Relaxed structures: NiTiO3

In NiTiO3, one Ni atom in 8 was replaced by Cr or In. All runs used one cell of 40 atoms, in which the atoms and the lattice relaxed.

Cr substituting for Ni in NiTiO3 (R-3), 1 in 8, spin-polarized, not the ground state, relaxed in PBEsol:
{"group": "R3", "cell": {"a": 9.998, "c": 13.592}, "sites": [["Cr", "3a", 0, 0, 0.3459], ["Ni", "3a", 0, 0, 0.6518], ["Ni", "9b", 0.0005, 0.5002, 0.3482], ["Ni", "9b", 0.1666, 0.833, 0.9848], ["O", "9b", 0.0058, 0.6574, 0.2468], ["O", "9b", 0.0069, 0.1538, 0.2502], ["O", "9b", 0.0085, 0.1816, 0.5819], ["O", "9b", 0.0151, 0.8376, 0.0849], ["O", "9b", 0.0154, 0.3375, 0.0864], ["O", "9b", 0.158, 0.1517, 0.7521], ["O", "9b", 0.1664, 0.6748, 0.0855], ["O", "9b", 0.1712, 0.4903, 0.5806], ["Ti", "3a", 0, 0, 0.1397], ["Ti", "3a", 0, 0, 0.8541], ["Ti", "9b", 0.1659, 0.3357, 0.4793], ["Ti", "9b", 0.1671, 0.8327, 0.1887]]}

In substituting for Ni in NiTiO3 (R-3), 1 in 8, spin-polarized, not the ground state, relaxed in PBEsol:
{"group": "R3", "cell": {"a": 10.064, "c": 13.709}, "sites": [["In", "3a", 0, 0, 0.3563], ["Ni", "3a", 0, 0, 0.6514], ["Ni", "9b", 0.0023, 0.5004, 0.3488], ["Ni", "9b", 0.0057, 0.5034, 0.6509], ["O", "9b", 0.0023, 0.1571, 0.2438], ["O", "9b", 0.0058, 0.6568, 0.2491], ["O", "9b", 0.0074, 0.1805, 0.5801], ["O", "9b", 0.0139, 0.8381, 0.0843], ["O", "9b", 0.0174, 0.3417, 0.0847], ["O", "9b", 0.1507, 0.6756, 0.0877], ["O", "9b", 0.1559, 0.1506, 0.7529], ["O", "9b", 0.173, 0.4907, 0.5805], ["Ti", "3a", 0, 0, 0.1381], ["Ti", "3a", 0, 0, 0.853], ["Ti", "9b", 0.1644, 0.831, 0.1897], ["Ti", "9b", 0.1663, 0.3412, 0.4813]]}
